Relaxed structures: BaCoSO

Biaxial strain was applied to BaCoSO in the (100) plane. Positive strain is tensile. Indices refer to the conventional cell of the ordered crystal (Cmcm). The atoms and the rest of the lattice relaxed, so that the only stress is the imposed one.

BaCoSO (Cmcm), spin-polarized, relaxed in PBE (Quantum ESPRESSO):
{"group": "Cmcm", "cell": {"a": 3.974, "b": 12.693, "c": 6.134}, "sites": [["Ba", "4c", 0, 0.3826, 0.25], ["Co", "4c", 0, 0.0907, 0.25], ["O", "4a", 0, 0, 0], ["S", "4c", 0, 0.3162, 0.75]]}

BaCoSO (Cmcm), -2% biaxial strain in the (100) plane, spin-polarized, relaxed in PBE (Quantum ESPRESSO):
{"group": "Cmcm", "cell": {"a": 4.028, "b": 12.439, "c": 6.012}, "sites": [["Ba", "4c", 0, 0.3847, 0.25], ["Co", "4c", 0, 0.0941, 0.25], ["O", "4a", 0, 0, 0], ["S", "4c", 0, 0.3142, 0.75]]}

BaCoSO (Cmcm), -1% biaxial strain in the (100) plane, spin-polarized, relaxed in PBE (Quantum ESPRESSO):
{"group": "Cmcm", "cell": {"a": 4.001, "b": 12.566, "c": 6.073}, "sites": [["Ba", "4c", 0, 0.3836, 0.25], ["Co", "4c", 0, 0.0924, 0.25], ["O", "4a", 0, 0, 0], ["S", "4c", 0, 0.3153, 0.75]]}

BaCoSO (Cmcm), +1% biaxial strain in the (100) plane, spin-polarized, relaxed in PBE (Quantum ESPRESSO):
{"group": "Cmcm", "cell": {"a": 3.948, "b": 12.82, "c": 6.196}, "sites": [["Ba", "4c", 0, 0.3817, 0.25], ["Co", "4c", 0, 0.0891, 0.25], ["O", "4a", 0, 0, 0], ["S", "4c", 0, 0.3171, 0.75]]}

BaCoSO (Cmcm), +2% biaxial strain in the (100) plane, spin-polarized, relaxed in PBE (Quantum ESPRESSO):
{"group": "Cmcm", "cell": {"a": 3.925, "b": 12.947, "c": 6.257}, "sites": [["Ba", "4c", 0, 0.381, 0.25], ["Co", "4c", 0, 0.0877, 0.25], ["O", "4a", 0, 0, 0], ["S", "4c", 0, 0.3179, 0.75]]}

BaCoSO (Cmcm), +2% biaxial strain in the (100) plane, other dimensions held, spin-polarized, relaxed in PBE (Quantum ESPRESSO):
{"group": "Cmcm", "cell": {"a": 3.974, "b": 12.947, "c": 6.257}, "sites": [["Ba", "4c", 0, 0.3809, 0.25], ["Co", "4c", 0, 0.0873, 0.25], ["O", "4a", 0, 0, 0], ["S", "4c", 0, 0.319, 0.75]]}
